Tetragonal CaCdSn6S8 from first principles

This crystal was derived from MgCdZn6S8 (P-42m; itself made from CdZn3Se4 by substitution) by replacing Mg by Ca, then replacing Zn by Sn.

How was it computed?
We optimised the atoms and lattice with plane-wave r2SCAN in VASP, keeping the symmetry. For comparison we relaxed it with PBE (VASP) and the machine-learned potential MACE-MPA-0.

Computing times, on virtual CPUs of a shared server
Method | k-points | One run
r2SCAN (VASP) | 6×6×3 | 3.9 min on 16 CPUs
PBE (VASP) | 6×6×3 | 3.6 min on 4 CPUs
rSCAN (VASP) | 6×6×3 | 16 min on 8 CPUs
MACE-MPA-0 | n/a | under 1 s on 1 CPU
One run is the wall time to compute the 16-atom cell from scratch, at fixed geometry with those k-points, plus any analysis of its bands, orbitals and charges, which differs between methods.

A machine-learned potential finds that this structure, once disturbed, distorts and gains at least 159 meV per atom. The formation energy's elemental references include the S8 molecule.

What does the calculation predict?
Band gap (eV): r2SCAN gives 0.41, PBE gives 0.45
Formation energy (eV/atom): r2SCAN gives −0.421, PBE gives −0.423, MACE-MPA-0 gives −0.454
Volume per atom (Å³): r2SCAN gives 32.49, PBE gives 33.14, MACE-MPA-0 gives 32.53
Harmonic-mean electron mass (m_e): r2SCAN gives 0.516, PBE gives 0.542

In r2SCAN the gap is direct; the valence edge is mainly S p and Sn s; the conduction edge is mainly Sn p.

What is known of its stability?
At 0 K, MACE-MPA-0 finds it unstable, with imaginary vibration at the zone centre (down to 63i cm⁻¹).

Where are the atoms?
Tetragonal, P-42m (No. 111), with a = 6.396 Å, c = 12.709 Å
Ca 1a (0, 0, 0)
S 4n (0.235, 0.235, 0.3851), 4n (0.247, 0.753, 0.1259)
Sn 1d (1/2, 1/2, 0), 4m (0, 1/2, 0.2559), 1b (1/2, 1/2, 1/2)
Cd 1c (0, 0, 1/2)

Ca has 4 S at 2.75 Å; Cd has 4 S at 2.58 Å; Sn has 4 S at 2.79 to 2.81 Å.